Relaxed structures: Mo2TiPtSe8

In Mo2TiPtSe8 at 2 GPa, every Ti atom was replaced by V, Nb or Hf. Each began in the structure of Mo2TiPtSe8, and the atoms and the lattice relaxed at 2 GPa within its symmetry.

Mo2VPtSe8 (P2/m), at 2 GPa, relaxed in r2SCAN+rVV10 (VASP):
{"group": "P2/m", "cell": {"a": 6.072, "b": 3.429, "c": 11.643, "beta": 90.18}, "sites": [["Mo", "1e", 0.5, 0.5, 0], ["Mo", "1h", 0.5, 0.5, 0.5], ["Pt", "1a", 0, 0, 0], ["Se", "2m", 0.3269, 0, 0.6352], ["Se", "2m", 0.3283, 0, 0.1318], ["Se", "2n", 0.1616, 0.5, 0.3703], ["Se", "2n", 0.1686, 0.5, 0.8711], ["V", "1c", 0, 0, 0.5]]}

Mo2VPtSe8 (P2/m), at 2 GPa, relaxed in rev-vdW-DF2 (VASP):
{"group": "P2/m", "cell": {"a": 6.047, "b": 3.417, "c": 11.546, "beta": 90.16}, "sites": [["Mo", "1e", 0.5, 0.5, 0], ["Mo", "1h", 0.5, 0.5, 0.5], ["Pt", "1a", 0, 0, 0], ["Se", "2m", 0.3266, 0, 0.6384], ["Se", "2m", 0.3297, 0, 0.1354], ["Se", "2n", 0.1618, 0.5, 0.3676], ["Se", "2n", 0.17, 0.5, 0.8669], ["V", "1c", 0, 0, 0.5]]}

Mo2NbPtSe8 (P2/m), at 2 GPa, relaxed in r2SCAN+rVV10 (VASP):
{"group": "P2/m", "cell": {"a": 6.128, "b": 3.461, "c": 11.703, "beta": 90.25}, "sites": [["Mo", "1e", 0.5, 0.5, 0], ["Mo", "1h", 0.5, 0.5, 0.5], ["Nb", "1c", 0, 0, 0.5], ["Pt", "1a", 0, 0, 0], ["Se", "2m", 0.3286, 0, 0.1293], ["Se", "2m", 0.3371, 0, 0.6376], ["Se", "2n", 0.1685, 0.5, 0.8734], ["Se", "2n", 0.1713, 0.5, 0.3628]]}

Mo2NbPtSe8 (P2/m), at 2 GPa, relaxed in rev-vdW-DF2 (VASP):
{"group": "P2/m", "cell": {"a": 6.1, "b": 3.442, "c": 11.635, "beta": 90.28}, "sites": [["Mo", "1e", 0.5, 0.5, 0], ["Mo", "1h", 0.5, 0.5, 0.5], ["Nb", "1c", 0, 0, 0.5], ["Pt", "1a", 0, 0, 0], ["Se", "2m", 0.33, 0, 0.1327], ["Se", "2m", 0.3368, 0, 0.6408], ["Se", "2n", 0.17, 0.5, 0.8693], ["Se", "2n", 0.1718, 0.5, 0.3599]]}

Mo2HfPtSe8 (P2/m), at 2 GPa, relaxed in r2SCAN+rVV10 (VASP):
{"group": "P2/m", "cell": {"a": 6.243, "b": 3.518, "c": 11.597, "beta": 90.64}, "sites": [["Hf", "1c", 0, 0, 0.5], ["Mo", "1e", 0.5, 0.5, 0], ["Mo", "1h", 0.5, 0.5, 0.5], ["Pt", "1a", 0, 0, 0], ["Se", "2m", 0.33, 0, 0.1277], ["Se", "2m", 0.3432, 0, 0.6376], ["Se", "2n", 0.1679, 0.5, 0.8759], ["Se", "2n", 0.1738, 0.5, 0.3621]]}

Mo2HfPtSe8 (P2/m), at 2 GPa, relaxed in rev-vdW-DF2 (VASP):
{"group": "P2/m", "cell": {"a": 6.229, "b": 3.5, "c": 11.494, "beta": 90.71}, "sites": [["Hf", "1c", 0, 0, 0.5], ["Mo", "1e", 0.5, 0.5, 0], ["Mo", "1h", 0.5, 0.5, 0.5], ["Pt", "1a", 0, 0, 0], ["Se", "2m", 0.3313, 0, 0.1311], ["Se", "2m", 0.343, 0, 0.6413], ["Se", "2n", 0.1696, 0.5, 0.872], ["Se", "2n", 0.1746, 0.5, 0.3587]]}
